Relaxed structures: VMoGe4

Films of VMoGe4 with (010) faces were cut to different thicknesses. Each has the bulk's composition, and bare surfaces. Indices refer to the conventional cell of the ordered crystal (P21/m). The in-plane lattice was held at the bulk's, and all atoms relaxed.

VMoGe4 (P21/m), relaxed in PBE (Quantum ESPRESSO):
{"group": "P2_1/m", "cell": {"a": 6.377, "b": 3.44, "c": 8.622, "beta": 90.04}, "sites": [["Ge", "2e", 0.0659, 0.25, 0.3624], ["Ge", "2e", 0.1347, 0.25, 0.9594], ["Ge", "2e", 0.3631, 0.75, 0.4535], ["Ge", "2e", 0.4379, 0.75, 0.8664], ["Mo", "2e", 0.2511, 0.25, 0.6713], ["V", "2e", 0.2486, 0.75, 0.1709]]}

The (010) surface of VMoGe4 (P21/m), 3.4 Å film, relaxed in PBE (Quantum ESPRESSO):
12
Lattice="8.6221 -0.0002 0 -0.0047 6.3767 0 0 0 14.7211" pbc="T T F"
Ge 3.903 2.458 6.398
Ge 0.354 5.63 6.383
Ge 7.692 2.612 6.63
V 1.486 1.575 6.709
Mo 2.799 4.767 6.724
Ge 5.272 5.832 6.671
Ge 3.345 0.545 8.05
Mo 5.819 1.61 7.997
V 7.131 4.802 8.012
Ge 0.926 3.764 8.091
Ge 8.264 0.747 8.339
Ge 4.714 3.918 8.323

The (010) surface of VMoGe4 (P21/m), 5.2 Å film, relaxed in PBE (Quantum ESPRESSO):
18
Lattice="8.6221 -0.0002 0 -0.0047 6.3767 0 0 0 16.4423" pbc="T T F"
Ge 3.858 2.375 6.319
Ge 0.387 5.466 6.303
Mo 2.853 4.783 6.621
Ge 5.171 6.024 6.564
Ge 7.767 2.814 6.718
V 1.494 1.604 6.944
Ge 3.276 0.403 8.221
Ge 8.152 0.6 8.221
Mo 5.777 1.597 8.221
Ge 1.172 3.769 8.221
Ge 4.71 3.931 8.221
V 7.078 4.768 8.221
V 1.494 1.604 9.498
Ge 7.767 2.814 9.724
Mo 2.853 4.783 9.822
Ge 5.171 6.024 9.878
Ge 3.858 2.375 10.123
Ge 0.387 5.466 10.139

The (010) surface of VMoGe4 (P21/m), 6.9 Å film, relaxed in PBE (Quantum ESPRESSO):
24
Lattice="8.6221 -0.0002 0 -0.0047 6.3767 0 0 0 18.1634" pbc="T T F"
Ge 3.856 2.383 6.386
Ge 0.41 5.493 6.391
Ge 5.008 6.185 6.532
Ge 7.824 2.893 6.593
V 1.469 1.607 6.665
Mo 2.83 4.788 6.653
Ge 3.113 0.461 8.247
Ge 8.237 0.778 8.164
Mo 5.8 1.619 8.213
Ge 1.13 3.617 8.239
Ge 4.728 4.015 8.187
V 7.14 4.788 8.242
V 1.478 1.589 9.922
Ge 7.487 2.759 9.925
Ge 5.504 5.916 9.917
Ge 3.889 2.361 9.977
Mo 2.818 4.757 9.951
Ge 0.38 5.598 9.999
Mo 5.787 1.588 11.511
V 7.148 4.769 11.498
Ge 3.61 0.191 11.631
Ge 0.794 3.484 11.57
Ge 8.208 0.883 11.772
Ge 4.762 3.994 11.777
